Crystal record: CsZnScF6 (P312)

This crystal was built from CsHgAlF6 (P312) by replacing Hg by Zn, then replacing Al by Sc.

Our DFT code relaxed the cell in r2SCAN, with our DFT code's soft PAW datasets, plane waves to 500 eV, Gaussian smearing of 0.02 eV. That geometry also served for the hybrid HSE06 (our DFT code). A copy was also relaxed with PBEsol (our DFT code).

Computing times, on virtual CPUs of a shared AMD EPYC server
Method | k-points | One run
r2SCAN (our DFT code) | 6×6×4 | 39 s on 1 CPU
PBEsol (our DFT code) | 6×6×4 | 24 s on 1 CPU
SCAN+rVV10 (VASP) | 6×6×4 | not given
r2SCAN+SOC (our DFT code) | 6×6×4 | 1.8 min on 1 CPU
DSH (our DFT code) | 3×3×2 | 61 s on 1 CPU
HSE06 (our DFT code) | 4×4×3 | 86 s on 1 CPU
One run is the wall time to compute the 9-atom cell from scratch, at fixed geometry with those k-points, plus any analysis of its bands, orbitals and charges, which differs between methods. One run of DSH (our DFT code) leaves out the run for its permittivity. Semilocal runs correct the energies, forces and stresses of HSE06 (our DFT code) for a coarse k-mesh, and a single run's time leaves them out.

The HSE06 k-mesh is coarse, which can put its gap about 0.05 eV off.

The crystal is trigonal (P312). Its primitive cell in POSCAR format:
CsZnScF6
1.0
5.4879 0 0
-2.744 4.7527 0
0 0 6.4503
F Sc Cs Zn
6 1 1 1
Direct
0.3941 0.002 0.6751
0.998 0.3921 0.6751
0.6079 0.6059 0.6751
0.998 0.6059 0.3249
0.6079 0.002 0.3249
0.3941 0.3921 0.3249
0.6667 0.3333 0.5
0 0 0
0.3333 0.6667 0.5

Cs has 6 F at 3.01 Å; Sc has 6 F at 2.02 Å; Zn has 6 F at 2.04 Å.

At 0 K, r2SCAN finds no imaginary vibration at the zone centre.

Property | Method and value
Band gap (eV) | r2SCAN gives 6.29, HSE06 gives 7.92, PBEsol gives 5.57
Formation energy (eV/atom) | r2SCAN gives −3.445, PBEsol gives −3.182
Volume per atom (Å³) | r2SCAN gives 18.69, PBEsol gives 18.49
Mean static permittivity | r2SCAN gives 5.8, PBEsol gives 6.4
Bulk modulus (GPa) | PBEsol gives 32
Harmonic-mean electron mass (m_e) | r2SCAN gives 0.706, HSE06 gives 0.601, PBEsol gives 0.674

In r2SCAN the gap is direct; the valence edge is mainly F p and Zn d. The hybrid DSH in our DFT code disagrees on the band gap, giving 12.20 eV.

A sample of this composition has been made, with a cell that fits Fd-3m (Jesse et al., 1977).